Computed properties of AuFeTe2 (P-3m1)

AuFeTe2 was modelled from AuCrSe2 (P-3m1; itself made from MnSe by substitution) by replacing Se by Te, then replacing Cr by Fe.

Method
GPAW relaxed the cell in PBE, with GPAW's PBE PAW data sets, plane waves to 550 eV, Gaussian smearing of 0.1 eV. That geometry also served for r2SCAN (VASP). A copy was also relaxed with the machine-learned potential PET-OMat-S.

Computing times, on virtual CPUs of a shared server
Method | k-points | One run
PBE (GPAW) | 9×9×3 | 2.6 min on 4 CPUs
r2SCAN (VASP) | 9×9×3 | not given
PET-OMat-S | n/a | under 1 s on 1 CPU
One run is the wall time to compute the 8-atom cell from scratch, at fixed geometry with those k-points, plus any analysis of its bands, orbitals and charges, which differs between methods.

The density of states is a broadened average over interpolated bands, and can be 20% or more from the value at the Fermi level itself. Bulk AuFeTe2 was computed with one antiparallel order, which can lower its symmetry. At its relaxed geometry under PBE, the parallel order ends about 20 meV per magnetic atom higher, and no other order was tried.

Structure
Trigonal, P-3m1 (No. 164), with a = 4.219 Å, c = 5.615 Å
Fe 1a (0, 0, 0)
Te 2d (2/3, 1/3, 0.196)
Au 1b (0, 0, 1/2)

Stability
At 0 K, PET-OMat-S finds no imaginary vibration in a supercell of 32 atoms. In PBE it is unstable against its elements.

Properties
Method | Formation energy (eV/atom) | Volume per atom (Å³) | Bulk modulus (GPa) | Density of states within 0.4 eV of E_F (states/eV per atom)
PBE | 0.067 | 21.63 | n/a | 0.83
PET-OMat-S | 0.062 | 21.22 | 62 | n/a
r2SCAN | n/a | n/a | n/a | 0.68

It has no band gap in PBE, and the states at the Fermi level are mainly Fe d. Local-orbital PBE in the program SIESTA disagrees on the formation energy, giving 0.220 eV/atom.